Computed properties of NbW2B6 (R-3m)

NbW2B6 was built from NbB2 (P6/mmm) by replacing 66.7% of the Nb by W in an ordered pattern.

How was it computed?
VASP relaxed the cell in r2SCAN, with PBE PAW potentials (B, Nb_sv, W_sv), a 520 eV cutoff, Gaussian smearing of 0.1 eV. That geometry also served for RPA@r2SCAN (VASP). A copy was also relaxed with PBEsol (VASP).

Computing times, on virtual CPUs of a shared Intel Xeon server
Method | k-points | One run
r2SCAN (VASP) | 7×7×7 | not given
r2SCAN (GPAW) | 7×7×7 | 3.2 min on 4 CPUs
PBEsol (VASP) | 7×7×7 | not given
r2SCAN-L (VASP) | 7×7×7 | not given
RPA@r2SCAN (VASP) | n/a | not given
PBEsol+DMFT (w2dynamics) | 12×12×12 | not given
One run is the wall time to compute the 9-atom cell from scratch, at fixed geometry with those k-points, plus any analysis of its bands, orbitals and charges, which differs between methods. The RPA's time for a cell covers about twenty starts of its program, on the primitive cell and several k-meshes, which count as one run. DMFT's k-points and times are for primitive cells, which can have fewer atoms, and one run covers its bands and all the iterations of its loop.

The RPA's numerical error is about 5 meV per atom in a crystal with a clear gap and 15 in one without, or at times three times that, so it doesn't resolve smaller differences. The density of states is a broadened average over interpolated bands, and can be 20% or more from the value at the Fermi level itself.

What does the calculation predict?
Formation energy (eV/atom): r2SCAN gives −0.300, PBEsol gives −0.370, RPA@r2SCAN gives −0.299
Volume per atom (Å³): r2SCAN gives 8.95, PBEsol gives 8.84
Density of states within 0.4 eV of E_F (states/eV per atom): r2SCAN gives 0.33, PBEsol gives 0.35

It has no band gap in r2SCAN, and the states at the Fermi level are mainly W d and Nb d. Dynamical mean-field theory (PBEsol+DMFT in w2dynamics; U = 3 eV and J = 0.48 eV on Nb d) describes the paramagnet at 600 K. Such results depend on U and J. The paramagnet is a Fermi liquid. It has a mass enhancement of 1.0 and no large unscreened d moment.

What is known of its stability?
At 0 K, the machine-learned potential PET-OMAD-S finds no imaginary vibration in a supercell of 72 atoms. Its r2SCAN energy of mixing from NbB2 and WB2 in the P6/mmm structure is −24 meV/atom. In RPA@r2SCAN (VASP), at the r2SCAN geometry, this crystal's energy of mixing from NbB2 and WB2 in the P6/mmm structure is −14.9 meV/atom. Between two structures, the frozen 4f shell of W can add up to 5 meV per atom for each 1% by which their volumes differ.

Where are the atoms?
The crystal is trigonal (R-3m). Its primitive cell in extended XYZ format, in Å:
9
Lattice="1.5305 2.6509 -3.3075 1.5305 -2.6509 -3.3075 -3.061 0 -3.3075" pbc="T T T"
B -1.53 -0.91 -4.961
B 1.553 -0.87 -4.961
B -0.023 1.78 -4.961
B -0.023 -1.78 -4.961
B -1.53 0.91 -4.961
B 1.553 0.87 -4.961
W 0 0 -0.151
W 0 0 -6.464
Nb 0 0 -3.308